Relaxed structures: FePt4PdP

In FePt4PdP, every P atom was replaced by As or Sb. Each began in the structure of FePt4PdP, and the atoms and the lattice relaxed within its symmetry.

FePt4PdAs (P4/mmm), spin-polarized, relaxed in r2SCAN (VASP):
{"group": "P4/mmm", "cell": {"a": 3.947, "c": 6.995}, "sites": [["As", "1d", 0.5, 0.5, 0.5], ["Fe", "1a", 0, 0, 0], ["Pd", "1c", 0.5, 0.5, 0], ["Pt", "4i", 0, 0.5, 0.2732]]}

FePt4PdAs (P4/mmm), held on the lattice of FePt4PdP, spin-polarized, relaxed in PBEsol (VASP):
{"group": "P4/mmm", "cell": {"a": 3.886, "c": 6.77}, "sites": [["As", "1d", 0.5, 0.5, 0.5], ["Fe", "1a", 0, 0, 0], ["Pd", "1c", 0.5, 0.5, 0], ["Pt", "4i", 0, 0.5, 0.2729]]}

FePt4PdAs (P4/mmm), held on the lattice of FePt4PdP, spin-polarized, relaxed in r2SCAN (VASP):
{"group": "P4/mmm", "cell": {"a": 3.906, "c": 6.836}, "sites": [["As", "1d", 0.5, 0.5, 0.5], ["Fe", "1a", 0, 0, 0], ["Pd", "1c", 0.5, 0.5, 0], ["Pt", "4i", 0, 0.5, 0.2743]]}
